Relaxed structures: NbW2S5Se

Sheets with different numbers of layers were taken from layered NbW2S5Se, stacked as in the bulk. Each sheet stands free in vacuum, and its atoms and in-plane lattice relaxed.

NbW2S5Se (Cm), relaxed in PBE+D3(BJ) (VASP):
{"group": "Cm", "cell": {"a": 12.134, "b": 3.228, "c": 9.576, "beta": 119.93}, "sites": [["Nb", "2a", 0.1648, 0.5, 0.3339], ["S", "2a", 0.0021, 0, 0.7514], ["S", "2a", 0.1092, 0, 0.4791], ["S", "2a", 0.1639, 0.5, 0.0766], ["S", "2a", 0.2704, 0.5, 0.8058], ["S", "2a", 0.4352, 0, 0.1358], ["Se", "2a", 0.3516, 0, 0.4178], ["W", "2a", 0.3334, 0, 0.6712], ["W", "2a", 0.4946, 0.5, 0.997]]}

A sheet of NbW2S5Se (Cm), 1 layer, relaxed in PBE+D3(BJ) (VASP):
9
Lattice="3.2415 0 0 -1.6208 8.4175 0 0 0 16.3026" pbc="T T F"
S 0 1.827 6.496
S 1.621 4.724 6.53
S 0 7.464 6.505
W 1.621 0.902 8.039
Nb 0 3.746 8.06
W 1.621 6.578 8.068
S 0 1.811 9.591
S 0 7.497 9.604
Se 1.621 4.716 9.818

A sheet of NbW2S5Se (Cm), 2 layers, relaxed in PBE+D3(BJ) (VASP):
18
Lattice="3.2321 0 0 -1.6161 8.4002 0 0 0 22.2977" pbc="T T F"
S 0 1.818 6.485
S 1.616 4.719 6.499
S 0 7.452 6.491
W 1.616 0.897 8.042
Nb 0 3.737 8.045
W 1.616 6.566 8.059
S 0 1.814 9.585
S 0 7.477 9.6
Se 1.616 4.702 9.788
S 1.616 2.763 12.504
S 0 5.639 12.544
S 1.616 8.381 12.504
W 0 1.831 14.038
Nb 1.616 4.666 14.077
W 0 7.497 14.068
S 0 0.014 15.61
S 1.616 2.733 15.603
Se 0 5.644 15.835
